Relaxed structures: Ti8In

Films of Ti8In with (001) faces were cut to different thicknesses. Each has the bulk's composition, and bare surfaces. The in-plane lattice was held at the bulk's, and all atoms relaxed.

Ti8In (I4/mmm), relaxed in r2SCAN+rVV10:
{"group": "I4/mmm", "cell": {"a": 8.915, "c": 3.975}, "sites": [["In", "2a", 0, 0, 0], ["Ti", "8h", 0.1717, 0.1717, 0.5], ["Ti", "8i", 0, 0.3386, 0]]}

The (001) surface of Ti8In (I4/mmm), 3.9 Å film, relaxed in r2SCAN:
18
Lattice="8.9397 0 0 0 8.9397 0 0 0 14.9557" pbc="T T F"
In 4.47 4.47 6.196
Ti 4.47 1.469 6.559
Ti 1.469 4.47 6.559
Ti 7.471 4.47 6.559
Ti 4.47 7.471 6.559
Ti 1.474 1.474 6.72
Ti 7.466 1.474 6.72
Ti 1.474 7.466 6.72
Ti 7.466 7.466 6.72
Ti 2.996 2.996 8.236
Ti 5.943 2.996 8.236
Ti 2.996 5.943 8.236
Ti 5.943 5.943 8.236
Ti 3.001 0 8.397
Ti 5.939 0 8.397
Ti 0 3.001 8.397
Ti 0 5.939 8.397
In 0 0 8.759

The (001) surface of Ti8In (I4/mmm), 3.9 Å film, relaxed in PBEsol:
18
Lattice="8.8713 0 0 0 8.8713 0 0 0 14.9557" pbc="T T F"
In 4.436 4.436 6.226
Ti 4.436 1.449 6.562
Ti 1.449 4.436 6.562
Ti 7.423 4.436 6.562
Ti 4.436 7.423 6.562
Ti 1.47 1.47 6.723
Ti 7.401 1.47 6.723
Ti 1.47 7.401 6.723
Ti 7.401 7.401 6.723
Ti 2.966 2.966 8.233
Ti 5.906 2.966 8.233
Ti 2.966 5.906 8.233
Ti 5.906 5.906 8.233
Ti 2.987 0 8.394
Ti 5.884 0 8.394
Ti 0 2.987 8.394
Ti 0 5.884 8.394
In 0 0 8.73

The (001) surface of Ti8In (I4/mmm), 3.9 Å film, relaxed in r2SCAN+rVV10:
18
Lattice="8.9153 0 0 0 8.9153 0 0 0 14.9557" pbc="T T F"
In 4.458 4.458 6.2
Ti 4.458 1.466 6.557
Ti 1.466 4.458 6.557
Ti 7.45 4.458 6.557
Ti 4.458 7.45 6.557
Ti 1.47 1.47 6.715
Ti 7.446 1.47 6.715
Ti 1.47 7.446 6.715
Ti 7.446 7.446 6.715
Ti 2.988 2.988 8.241
Ti 5.927 2.988 8.241
Ti 2.988 5.927 8.241
Ti 5.927 5.927 8.241
Ti 2.992 0 8.399
Ti 5.923 0 8.399
Ti 0 2.992 8.399
Ti 0 5.923 8.399
In 0 0 8.756

The (001) surface of Ti8In (I4/mmm), 5.9 Å film, relaxed in r2SCAN:
27
Lattice="8.9397 0 0 0 8.9397 0 0 0 16.9114" pbc="T T F"
In 4.47 4.47 6.414
Ti 1.474 1.474 6.587
Ti 7.466 1.474 6.587
Ti 1.474 7.466 6.587
Ti 7.466 7.466 6.587
Ti 4.47 1.482 6.707
Ti 1.482 4.47 6.707
Ti 7.458 4.47 6.707
Ti 4.47 7.458 6.707
In 0 0 8.456
Ti 2.904 0 8.456
Ti 6.036 0 8.456
Ti 0 2.904 8.456
Ti 2.856 2.856 8.456
Ti 6.084 2.856 8.456
Ti 0 6.036 8.456
Ti 2.856 6.084 8.456
Ti 6.084 6.084 8.456
Ti 4.47 1.482 10.204
Ti 1.482 4.47 10.204
Ti 7.458 4.47 10.204
Ti 4.47 7.458 10.204
Ti 1.474 1.474 10.324
Ti 7.466 1.474 10.324
Ti 1.474 7.466 10.324
Ti 7.466 7.466 10.324
In 4.47 4.47 10.497

The (001) surface of Ti8In (I4/mmm), 5.9 Å film, relaxed in PBEsol:
27
Lattice="8.8713 0 0 0 8.8713 0 0 0 16.9114" pbc="T T F"
In 4.436 4.436 6.42
Ti 1.465 1.465 6.6
Ti 7.407 1.465 6.6
Ti 1.465 7.407 6.6
Ti 7.407 7.407 6.6
Ti 4.436 1.462 6.737
Ti 1.462 4.436 6.737
Ti 7.41 4.436 6.737
Ti 4.436 7.41 6.737
In 0 0 8.456
Ti 2.875 0 8.456
Ti 5.996 0 8.456
Ti 2.84 2.84 8.456
Ti 6.031 2.84 8.456
Ti 0 2.875 8.456
Ti 0 5.996 8.456
Ti 2.84 6.031 8.456
Ti 6.031 6.031 8.456
Ti 4.436 1.462 10.174
Ti 1.462 4.436 10.174
Ti 7.41 4.436 10.174
Ti 4.436 7.41 10.174
Ti 1.465 1.465 10.311
Ti 7.407 1.465 10.311
Ti 1.465 7.407 10.311
Ti 7.407 7.407 10.311
In 4.436 4.436 10.492

The (001) surface of Ti8In (I4/mmm), 5.9 Å film, relaxed in r2SCAN+rVV10:
27
Lattice="8.9153 0 0 0 8.9153 0 0 0 16.9114" pbc="T T F"
In 4.458 4.458 6.412
Ti 1.472 1.472 6.585
Ti 7.444 1.472 6.585
Ti 1.472 7.444 6.585
Ti 7.444 7.444 6.585
Ti 4.458 1.479 6.698
Ti 1.479 4.458 6.698
Ti 7.436 4.458 6.698
Ti 4.458 7.436 6.698
In 0 0 8.456
Ti 2.9 0 8.456
Ti 6.016 0 8.456
Ti 0 2.9 8.456
Ti 2.852 2.852 8.456
Ti 6.063 2.852 8.456
Ti 0 6.016 8.456
Ti 2.852 6.063 8.456
Ti 6.063 6.063 8.456
Ti 4.458 1.479 10.213
Ti 1.479 4.458 10.213
Ti 7.436 4.458 10.213
Ti 4.458 7.436 10.213
Ti 1.472 1.472 10.326
Ti 7.444 1.472 10.326
Ti 1.472 7.444 10.326
Ti 7.444 7.444 10.326
In 4.458 4.458 10.499

The (001) surface of Ti8In (I4/mmm), 7.8 Å film, relaxed in r2SCAN:
36
Lattice="8.9397 0 0 0 8.9397 0 0 0 18.8671" pbc="T T F"
In 4.47 4.47 6.296
Ti 4.47 1.498 6.548
Ti 1.498 4.47 6.548
Ti 7.442 4.47 6.548
Ti 4.47 7.442 6.548
Ti 1.454 1.454 6.633
Ti 7.485 1.454 6.633
Ti 1.454 7.485 6.633
Ti 7.485 7.485 6.633
Ti 3.038 0 8.402
Ti 5.902 0 8.402
Ti 2.905 2.905 8.378
Ti 6.035 2.905 8.378
Ti 0 3.038 8.402
Ti 0 5.902 8.402
Ti 2.905 6.035 8.378
Ti 6.035 6.035 8.378
In 0 0 8.576
In 4.47 4.47 10.291
Ti 4.47 1.432 10.465
Ti 1.565 1.565 10.489
Ti 7.375 1.565 10.489
Ti 1.432 4.47 10.465
Ti 7.508 4.47 10.465
Ti 1.565 7.375 10.489
Ti 7.375 7.375 10.489
Ti 4.47 7.508 10.465
Ti 3.016 3.016 12.234
Ti 5.924 3.016 12.234
Ti 3.016 5.924 12.234
Ti 5.924 5.924 12.234
Ti 2.972 0 12.319
Ti 5.968 0 12.319
Ti 0 2.972 12.319
Ti 0 5.968 12.319
In 0 0 12.572

The (001) surface of Ti8In (I4/mmm), 7.8 Å film, relaxed in PBEsol:
36
Lattice="8.8713 0 0 0 8.8713 0 0 0 18.8671" pbc="T T F"
In 4.436 4.436 6.327
Ti 4.436 1.478 6.61
Ti 1.478 4.436 6.61
Ti 7.393 4.436 6.61
Ti 4.436 7.393 6.61
Ti 1.448 1.448 6.666
Ti 7.423 1.448 6.666
Ti 1.448 7.423 6.666
Ti 7.423 7.423 6.666
Ti 2.989 0 8.441
Ti 5.883 0 8.441
Ti 2.88 2.88 8.386
Ti 5.991 2.88 8.386
Ti 0 2.989 8.441
Ti 0 5.883 8.441
Ti 2.88 5.991 8.386
Ti 5.991 5.991 8.386
In 0 0 8.599
In 4.436 4.436 10.268
Ti 4.436 1.447 10.427
Ti 1.447 4.436 10.427
Ti 7.424 4.436 10.427
Ti 4.436 7.424 10.427
Ti 1.556 1.556 10.481
Ti 7.316 1.556 10.481
Ti 1.556 7.316 10.481
Ti 7.316 7.316 10.481
Ti 2.987 2.987 12.202
Ti 5.884 2.987 12.202
Ti 2.987 5.884 12.202
Ti 5.884 5.884 12.202
Ti 2.957 0 12.257
Ti 5.914 0 12.257
Ti 0 2.957 12.257
Ti 0 5.914 12.257
In 0 0 12.54

The (001) surface of Ti8In (I4/mmm), 7.8 Å film, relaxed in r2SCAN+rVV10:
36
Lattice="8.9153 0 0 0 8.9153 0 0 0 18.8671" pbc="T T F"
In 4.458 4.458 6.301
Ti 1.451 1.451 6.631
Ti 4.458 1.495 6.55
Ti 7.464 1.451 6.631
Ti 1.495 4.458 6.55
Ti 7.42 4.458 6.55
Ti 4.458 7.42 6.55
Ti 1.451 7.464 6.631
Ti 7.464 7.464 6.631
Ti 3.025 0 8.406
Ti 5.891 0 8.406
Ti 2.898 2.898 8.381
Ti 6.017 2.898 8.381
Ti 0 3.025 8.406
Ti 0 5.891 8.406
Ti 2.898 6.017 8.381
Ti 6.017 6.017 8.381
In 0 0 8.576
In 4.458 4.458 10.291
Ti 4.458 1.433 10.461
Ti 1.56 1.56 10.486
Ti 7.355 1.56 10.486
Ti 1.433 4.458 10.461
Ti 7.482 4.458 10.461
Ti 1.56 7.355 10.486
Ti 7.355 7.355 10.486
Ti 4.458 7.482 10.461
Ti 3.006 3.006 12.236
Ti 5.909 3.006 12.236
Ti 3.006 5.909 12.236
Ti 5.909 5.909 12.236
Ti 2.963 0 12.317
Ti 5.953 0 12.317
Ti 0 2.963 12.317
Ti 0 5.953 12.317
In 0 0 12.567
